Relaxed structures: ZnGeN2

Biaxial strain was applied to ZnGeN2 in the (10-10) plane. Positive strain is tensile. Indices refer to the conventional cell of the ordered crystal (P3m1). The atoms and the rest of the lattice relaxed, so that the only stress is the imposed one.

ZnGeN2 (P3m1), +0.8% biaxial strain in the (10-10) plane, relaxed in PBE (VASP):
{"group": "Cm", "cell": {"a": 5.536, "b": 3.24, "c": 5.402, "beta": 90.04}, "sites": [["Ge", "2a", 0.3331, 0, 0.0247], ["N", "2a", 0.3351, 0, 0.3578], ["N", "2a", 0.4993, 0.5, 0.8867], ["Zn", "2a", 0.4992, 0.5, 0.4908]]}

ZnGeN2 (P3m1), +1.6% biaxial strain in the (10-10) plane, relaxed in PBE (VASP):
{"group": "Cm", "cell": {"a": 5.508, "b": 3.266, "c": 5.445, "beta": 90.08}, "sites": [["Ge", "2a", 0.1671, 0.5, 0.9745], ["N", "2a", 0.0014, 0, 0.1126], ["N", "2a", 0.1633, 0.5, 0.643], ["Zn", "2a", 0.0016, 0, 0.5099]]}

ZnGeN2 (P3m1), +2.4% biaxial strain in the (10-10) plane, relaxed in PBE (VASP):
{"group": "Cm", "cell": {"a": 5.482, "b": 3.291, "c": 5.488, "beta": 90.12}, "sites": [["Ge", "2a", 0.1674, 0.5, 0.9736], ["N", "2a", 0.0021, 0, 0.1118], ["N", "2a", 0.1616, 0.5, 0.6438], ["Zn", "2a", 0.0022, 0, 0.5108]]}

ZnGeN2 (P3m1), +2.4% biaxial strain in the (10-10) plane, other dimensions held, relaxed in PBE (VASP):
{"group": "Cm", "cell": {"a": 5.567, "b": 3.291, "c": 5.488, "beta": 90.0}, "sites": [["Ge", "2a", 0.3328, 0, 0.9736], ["N", "2a", 0.3363, 0, 0.6431], ["N", "2a", 0.4991, 0.5, 0.1111], ["Zn", "2a", 0.4985, 0.5, 0.5122]]}
